Relaxed structures: Pb3Zn2S5

In Pb3Zn2S5, every S atom was replaced by Se or Te. Each began in the structure of Pb3Zn2S5, and the atoms and the lattice relaxed within its symmetry.

Pb3Zn2S5 (R3m), relaxed in rVV10 (our DFT code):
{"group": "R3m", "cell": {"a": 4.048, "c": 53.392}, "sites": [["Pb", "3a", 0, 0, 0.0001], ["Pb", "3a", 0, 0, 0.7383], ["Pb", "3a", 0, 0, 0.8693], ["S", "3a", 0, 0, 0.0999], ["S", "3a", 0, 0, 0.2309], ["S", "3a", 0, 0, 0.3628], ["S", "3a", 0, 0, 0.4916], ["S", "3a", 0, 0, 0.6226], ["Zn", "3a", 0, 0, 0.1438], ["Zn", "3a", 0, 0, 0.2748]]}

Pb3Zn2S5 (R3m), relaxed in r2SCAN+rVV10+SOC (our DFT code):
{"group": "R3m", "cell": {"a": 3.958, "c": 53.312}, "sites": [["Pb", "3a", 0, 0, 0.1304], ["Pb", "3a", 0, 0, 0.2612], ["Pb", "3a", 0, 0, 0.9997], ["S", "3a", 0, 0, 0.3783], ["S", "3a", 0, 0, 0.5091], ["S", "3a", 0, 0, 0.6375], ["S", "3a", 0, 0, 0.7689], ["S", "3a", 0, 0, 0.8998], ["Zn", "3a", 0, 0, 0.7251], ["Zn", "3a", 0, 0, 0.8559]]}

Pb3Zn2S5 (R3m), relaxed in optB88-vdW (CP2K):
{"group": "R3m", "cell": {"a": 4.068, "c": 53.862}, "sites": [["Pb", "3a", 0, 0, 0.0003], ["Pb", "3a", 0, 0, 0.7389], ["Pb", "3a", 0, 0, 0.8696], ["S", "3a", 0, 0, 0.1002], ["S", "3a", 0, 0, 0.2307], ["S", "3a", 0, 0, 0.3626], ["S", "3a", 0, 0, 0.4913], ["S", "3a", 0, 0, 0.6219], ["Zn", "3a", 0, 0, 0.144], ["Zn", "3a", 0, 0, 0.2745]]}

Pb3Zn2Se5 (R3m), relaxed in rVV10 (our DFT code):
{"group": "R3m", "cell": {"a": 4.231, "c": 55.305}, "sites": [["Pb", "3a", 0, 0, 0.0666], ["Pb", "3a", 0, 0, 0.1978], ["Pb", "3a", 0, 0, 0.9351], ["Se", "3a", 0, 0, 0.2968], ["Se", "3a", 0, 0, 0.4282], ["Se", "3a", 0, 0, 0.5605], ["Se", "3a", 0, 0, 0.6898], ["Se", "3a", 0, 0, 0.8213], ["Zn", "3a", 0, 0, 0.3416], ["Zn", "3a", 0, 0, 0.4731]]}

Pb3Zn2Se5 (R3m), relaxed in r2SCAN+rVV10+SOC (our DFT code):
{"group": "R3m", "cell": {"a": 4.133, "c": 54.94}, "sites": [["Pb", "3a", 0, 0, 0.1308], ["Pb", "3a", 0, 0, 0.2621], ["Pb", "3a", 0, 0, 0.9998], ["Se", "3a", 0, 0, 0.3772], ["Se", "3a", 0, 0, 0.5085], ["Se", "3a", 0, 0, 0.6374], ["Se", "3a", 0, 0, 0.7693], ["Se", "3a", 0, 0, 0.9005], ["Zn", "3a", 0, 0, 0.7246], ["Zn", "3a", 0, 0, 0.8559]]}

Pb3Zn2Se5 (R3m), relaxed in optB88-vdW (CP2K):
{"group": "R3m", "cell": {"a": 4.245, "c": 55.916}, "sites": [["Pb", "3a", 0, 0, 0.1306], ["Pb", "3a", 0, 0, 0.2619], ["Pb", "3a", 0, 0, 0.9996], ["Se", "3a", 0, 0, 0.3771], ["Se", "3a", 0, 0, 0.5083], ["Se", "3a", 0, 0, 0.6374], ["Se", "3a", 0, 0, 0.7695], ["Se", "3a", 0, 0, 0.9007], ["Zn", "3a", 0, 0, 0.7248], ["Zn", "3a", 0, 0, 0.856]]}

Pb3Zn2Te5 (R3m), relaxed in rVV10 (our DFT code):
{"group": "R3m", "cell": {"a": 4.516, "c": 58.301}, "sites": [["Pb", "3a", 0, 0, 0], ["Pb", "3a", 0, 0, 0.7364], ["Pb", "3a", 0, 0, 0.8684], ["Te", "3a", 0, 0, 0.0983], ["Te", "3a", 0, 0, 0.2302], ["Te", "3a", 0, 0, 0.3629], ["Te", "3a", 0, 0, 0.4928], ["Te", "3a", 0, 0, 0.6248], ["Zn", "3a", 0, 0, 0.1442], ["Zn", "3a", 0, 0, 0.2761]]}

Pb3Zn2Te5 (R3m), relaxed in r2SCAN+rVV10+SOC (our DFT code):
{"group": "R3m", "cell": {"a": 4.426, "c": 57.71}, "sites": [["Pb", "3a", 0, 0, 0.0002], ["Pb", "3a", 0, 0, 0.7367], ["Pb", "3a", 0, 0, 0.8686], ["Te", "3a", 0, 0, 0.0985], ["Te", "3a", 0, 0, 0.2303], ["Te", "3a", 0, 0, 0.3627], ["Te", "3a", 0, 0, 0.4923], ["Te", "3a", 0, 0, 0.6242], ["Zn", "3a", 0, 0, 0.1444], ["Zn", "3a", 0, 0, 0.2762]]}

Pb3Zn2Te5 (R3m), relaxed in optB88-vdW (CP2K):
{"group": "R3m", "cell": {"a": 4.527, "c": 59.193}, "sites": [["Pb", "3a", 0, 0, 0.0665], ["Pb", "3a", 0, 0, 0.198], ["Pb", "3a", 0, 0, 0.9349], ["Te", "3a", 0, 0, 0.2963], ["Te", "3a", 0, 0, 0.4278], ["Te", "3a", 0, 0, 0.5603], ["Te", "3a", 0, 0, 0.6899], ["Te", "3a", 0, 0, 0.8215], ["Zn", "3a", 0, 0, 0.342], ["Zn", "3a", 0, 0, 0.4735]]}

Pb3Zn2Se5 (R3m), held on the lattice of Pb3Zn2S5, relaxed in r2SCAN+rVV10 (our DFT code):
{"group": "R3m", "cell": {"a": 3.971, "c": 53.005}, "sites": [["Pb", "3a", 0, 0, 0.0658], ["Pb", "3a", 0, 0, 0.8033], ["Pb", "3a", 0, 0, 0.9344], ["Se", "3a", 0, 0, 0.1783], ["Se", "3a", 0, 0, 0.3096], ["Se", "3a", 0, 0, 0.439], ["Se", "3a", 0, 0, 0.5712], ["Se", "3a", 0, 0, 0.7026], ["Zn", "3a", 0, 0, 0.5268], ["Zn", "3a", 0, 0, 0.6582]]}

Pb3Zn2Se5 (R3m), held on the lattice of Pb3Zn2S5, relaxed in rVV10 (our DFT code):
{"group": "R3m", "cell": {"a": 4.048, "c": 53.394}, "sites": [["Pb", "3a", 0, 0, 0.066], ["Pb", "3a", 0, 0, 0.8032], ["Pb", "3a", 0, 0, 0.9345], ["Se", "3a", 0, 0, 0.178], ["Se", "3a", 0, 0, 0.3095], ["Se", "3a", 0, 0, 0.4389], ["Se", "3a", 0, 0, 0.5714], ["Se", "3a", 0, 0, 0.7028], ["Zn", "3a", 0, 0, 0.5267], ["Zn", "3a", 0, 0, 0.6582]]}

Pb3Zn2Se5 (R3m), held on the lattice of Pb3Zn2S5, relaxed in r2SCAN+rVV10+SOC (our DFT code):
{"group": "R3m", "cell": {"a": 3.958, "c": 53.312}, "sites": [["Pb", "3a", 0, 0, 0.0007], ["Pb", "3a", 0, 0, 0.1319], ["Pb", "3a", 0, 0, 0.2634], ["Se", "3a", 0, 0, 0.3761], ["Se", "3a", 0, 0, 0.5076], ["Se", "3a", 0, 0, 0.6367], ["Se", "3a", 0, 0, 0.7689], ["Se", "3a", 0, 0, 0.9003], ["Zn", "3a", 0, 0, 0.7245], ["Zn", "3a", 0, 0, 0.8559]]}

Pb3Zn2Se5 (R3m), held on the lattice of Pb3Zn2S5, relaxed in optB88-vdW (CP2K):
{"group": "R3m", "cell": {"a": 4.068, "c": 53.868}, "sites": [["Pb", "3a", 0, 0, 0.7368], ["Pb", "3a", 0, 0, 0.8682], ["Pb", "3a", 0, 0, 0.9993], ["Se", "3a", 0, 0, 0.0995], ["Se", "3a", 0, 0, 0.2309], ["Se", "3a", 0, 0, 0.3632], ["Se", "3a", 0, 0, 0.4926], ["Se", "3a", 0, 0, 0.6239], ["Zn", "3a", 0, 0, 0.1442], ["Zn", "3a", 0, 0, 0.2754]]}
